Relaxed structures from a DFT study of H on As's site in AlAs (F-43m)

They can include metastable forms and reference structures, such as a clean host or a free molecule. Learned potentials proposed many of the starting structures, and made any amorphous part.

A periodic cell (Al27As26H, charge -1, atomic moments summing to 0.3 μB), relaxed in r2SCAN:
54
Lattice="-8.5181 0 8.5181 0 8.5181 8.5181 -8.5181 8.5181 0" pbc="T T T"
Al -5.64 5.669 0.038
Al -2.83 5.624 2.825
Al -8.481 5.71 2.845
Al -5.656 2.811 2.864
Al -11.236 8.579 2.852
As -9.78 10.008 4.217
As -4.246 4.231 4.295
As -7.073 7.107 4.293
Al -2.902 8.48 5.632
Al -5.692 5.633 5.719
Al -11.327 5.705 5.692
Al -14.157 8.52 5.718
Al -8.516 8.513 5.698
Al -11.356 11.316 5.729
Al -8.524 14.125 5.655
As -7.123 4.215 7.145
As -4.263 7.073 7.117
As -7.073 9.94 7.125
As -9.929 12.749 7.139
As -9.947 7.126 7.15
As -12.892 9.973 7.255
Al -11.274 2.837 8.538
Al -8.533 5.661 8.54
Al -5.66 8.513 8.55
Al -11.418 8.505 8.569
H -15.918 9.747 8.642
Al -8.507 11.329 8.564
Al -11.341 14.195 8.554
Al -14.606 11.193 8.846
As -4.209 9.942 9.948
As -12.839 12.756 9.92
As -9.827 15.697 9.899
As -9.812 4.166 10.016
As -12.844 7.136 10.023
As -7.088 7.094 9.963
As -9.963 9.93 9.977
As -7.076 12.762 9.966
Al -16.51 11.236 11.147
Al -14.413 8.725 11.299
Al -8.519 8.503 11.377
Al -11.407 11.379 11.363
Al -14.129 14.235 11.397
As -9.943 12.807 12.749
As -9.949 7.058 12.779
As -12.816 9.935 12.769
As -7.093 9.921 12.802
As -15.535 12.788 12.797
As -12.694 15.688 12.78
Al -14.148 11.373 14.24
Al -8.538 11.373 14.18
As -9.996 9.917 15.52
As -15.58 15.515 15.557
As -12.712 12.788 15.66
Al -8.459 8.529 16.817
